Relaxed structures: W3Mo3Ni2

Shear strain was applied to W3Mo3Ni2 between [001] and [110]. The strain is the decrease of the right angle between them, in hundredths of a radian. Only the atoms relaxed in the strained cells.

W3Mo3Ni2 (P4mm), relaxed in PBEsol:
{"group": "P4mm", "cell": {"a": 3.841, "c": 7.704}, "sites": [["Mo", "1b", 0.5, 0.5, 0.4973], ["Mo", "2c", 0, 0.5, 0.2507], ["Ni", "1a", 0, 0, 0.502], ["Ni", "1a", 0, 0, 0.9985], ["W", "1b", 0.5, 0.5, 0.0022], ["W", "2c", 0, 0.5, 0.7493]]}

W3Mo3Ni2 (P4mm), relaxed in r2SCAN+rVV10:
{"group": "P4mm", "cell": {"a": 3.849, "c": 7.723}, "sites": [["Mo", "1b", 0.5, 0.5, 0.4977], ["Mo", "2c", 0, 0.5, 0.2504], ["Ni", "1a", 0, 0, 0.5026], ["Ni", "1a", 0, 0, 0.998], ["W", "1b", 0.5, 0.5, 0.0019], ["W", "2c", 0, 0.5, 0.7495]]}

W3Mo3Ni2 (P4mm), relaxed in HSE06:
{"group": "P4mm", "cell": {"a": 3.836, "c": 7.759}, "sites": [["Mo", "1b", 0.5, 0.5, 0.4961], ["Mo", "2c", 0, 0.5, 0.2509], ["Ni", "1a", 0, 0, 0.5023], ["Ni", "1a", 0, 0, 0.9984], ["W", "1b", 0.5, 0.5, 0.0034], ["W", "2c", 0, 0.5, 0.749]]}

W3Mo3Ni2 (P4mm), +1.5% shear strain between [001] and [110], relaxed in r2SCAN:
{"group": "Cm", "cell": {"a": 5.459, "b": 5.459, "c": 7.742, "beta": 90.86}, "sites": [["Mo", "2a", 0.0001, 0.5, 0.4977], ["Mo", "4b", 0.2501, 0.25, 0.2504], ["Ni", "2a", 0, 0, 0.9979], ["Ni", "2a", 0.4999, 0.5, 0.5027], ["W", "2a", 0.4999, 0, 0.0019], ["W", "4b", 0.2499, 0.25, 0.7495]]}

W3Mo3Ni2 (P4mm), +1.5% shear strain between [001] and [110], relaxed in PBEsol:
{"group": "Cm", "cell": {"a": 5.432, "b": 5.431, "c": 7.704, "beta": 90.86}, "sites": [["Mo", "2a", 0.0002, 0.5, 0.4973], ["Mo", "4b", 0.2501, 0.25, 0.2506], ["Ni", "2a", 0.5, 0.5, 0.9985], ["Ni", "2a", 0.5, 0.5, 0.502], ["W", "2a", 0.4999, 0, 0.0023], ["W", "4b", 0.2499, 0.2501, 0.7493]]}

W3Mo3Ni2 (P4mm), +1.5% shear strain between [001] and [110], relaxed in r2SCAN+rVV10:
{"group": "Cm", "cell": {"a": 5.445, "b": 5.444, "c": 7.722, "beta": 90.86}, "sites": [["Mo", "2a", 0.0001, 0.5, 0.4976], ["Mo", "4b", 0.2501, 0.25, 0.2504], ["Ni", "2a", 0, 0, 0.998], ["Ni", "2a", 0.4999, 0.5, 0.5026], ["W", "2a", 0.4999, 0, 0.0019], ["W", "4b", 0.2499, 0.25, 0.7495]]}

W3Mo3Ni2 (P4mm), +1.5% shear strain between [001] and [110], relaxed in HSE06:
{"group": "Cm", "cell": {"a": 5.424, "b": 5.424, "c": 7.763, "beta": 90.86}, "sites": [["Mo", "2a", 0.001, 0.5, 0.4961], ["Mo", "4b", 0.25, 0.25, 0.2509], ["Ni", "2a", 0.0001, 0, 0.5024], ["Ni", "2a", 0.4998, 0.5, 0.9984], ["W", "2a", 0.4991, 0, 0.0033], ["W", "4b", 0.25, 0.25, 0.749]]}

W3Mo3Ni2 (P4mm), +3% shear strain between [001] and [110], relaxed in r2SCAN:
{"group": "Cm", "cell": {"a": 5.459, "b": 5.459, "c": 7.743, "beta": 91.72}, "sites": [["Mo", "2a", 0.4997, 0, 0.5024], ["Mo", "4b", 0.2497, 0.2501, 0.7496], ["Ni", "2a", 0.0001, 0, 0.4973], ["Ni", "2a", 0.5, 0.5, 0.0021], ["W", "2a", 0.0003, 0.5, 0.998], ["W", "4b", 0.2502, 0.2499, 0.2505]]}

W3Mo3Ni2 (P4mm), +3% shear strain between [001] and [110], relaxed in PBEsol:
{"group": "Cm", "cell": {"a": 5.432, "b": 5.431, "c": 7.705, "beta": 91.72}, "sites": [["Mo", "2a", 0.4997, 0, 0.5027], ["Mo", "4b", 0.2497, 0.2501, 0.7494], ["Ni", "2a", 0, 0, 0.0015], ["Ni", "2a", 0, 0, 0.498], ["W", "2a", 0.0002, 0.5, 0.9977], ["W", "4b", 0.2502, 0.2499, 0.2507]]}

W3Mo3Ni2 (P4mm), +3% shear strain between [001] and [110], relaxed in r2SCAN+rVV10:
{"group": "Cm", "cell": {"a": 5.445, "b": 5.444, "c": 7.723, "beta": 91.72}, "sites": [["Mo", "2a", 0.4997, 0, 0.5024], ["Mo", "4b", 0.2498, 0.2501, 0.7496], ["Ni", "2a", 0.0001, 0, 0.4973], ["Ni", "2a", 0.5, 0.5, 0.002], ["W", "2a", 0.0002, 0.5, 0.998], ["W", "4b", 0.2502, 0.2499, 0.2505]]}

W3Mo3Ni2 (P4mm), +3% shear strain between [001] and [110], relaxed in HSE06:
{"group": "Cm", "cell": {"a": 5.424, "b": 5.424, "c": 7.763, "beta": 91.72}, "sites": [["Mo", "2a", 0.4983, 0, 0.5039], ["Mo", "4b", 0.25, 0.2501, 0.7491], ["Ni", "2a", 0.0003, 0, 0.0018], ["Ni", "2a", 0.4998, 0.5, 0.4975], ["W", "2a", 0.0016, 0.5, 0.9966], ["W", "4b", 0.25, 0.2499, 0.251]]}

W3Mo3Ni2 (P4mm), +4.5% shear strain between [001] and [110], relaxed in r2SCAN:
{"group": "Cm", "cell": {"a": 5.46, "b": 5.459, "c": 7.744, "beta": 92.58}, "sites": [["Mo", "2a", 0.4996, 0, 0.5025], ["Mo", "4b", 0.2496, 0.2501, 0.7496], ["Ni", "2a", 0.0002, 0, 0.4973], ["Ni", "2a", 0.4999, 0.5, 0.0021], ["W", "2a", 0.0004, 0.5, 0.998], ["W", "4b", 0.2503, 0.2499, 0.2505]]}

W3Mo3Ni2 (P4mm), +4.5% shear strain between [001] and [110], relaxed in PBEsol:
{"group": "Cm", "cell": {"a": 5.433, "b": 5.431, "c": 7.706, "beta": 92.58}, "sites": [["Mo", "2a", 0.4996, 0, 0.5028], ["Mo", "4b", 0.2496, 0.2501, 0.7494], ["Ni", "2a", 0, 0, 0.0014], ["Ni", "2a", 0.0001, 0, 0.498], ["W", "2a", 0.0004, 0.5, 0.9976], ["W", "4b", 0.2503, 0.2499, 0.2507]]}

W3Mo3Ni2 (P4mm), +4.5% shear strain between [001] and [110], relaxed in r2SCAN+rVV10:
{"group": "Cm", "cell": {"a": 5.446, "b": 5.444, "c": 7.724, "beta": 92.58}, "sites": [["Mo", "2a", 0.4996, 0, 0.5025], ["Mo", "4b", 0.2496, 0.2501, 0.7496], ["Ni", "2a", 0.0002, 0, 0.4973], ["Ni", "2a", 0.4999, 0.5, 0.002], ["W", "2a", 0.0004, 0.5, 0.9979], ["W", "4b", 0.2503, 0.2499, 0.2505]]}

W3Mo3Ni2 (P4mm), +4.5% shear strain between [001] and [110], relaxed in HSE06:
{"group": "Cm", "cell": {"a": 5.425, "b": 5.424, "c": 7.764, "beta": 92.58}, "sites": [["Mo", "2a", 0.4976, 0, 0.504], ["Mo", "4b", 0.2499, 0.2501, 0.7491], ["Ni", "2a", 0.0005, 0, 0.0019], ["Ni", "2a", 0.4997, 0.5, 0.4974], ["W", "2a", 0.0022, 0.5, 0.9965], ["W", "4b", 0.2501, 0.2499, 0.251]]}
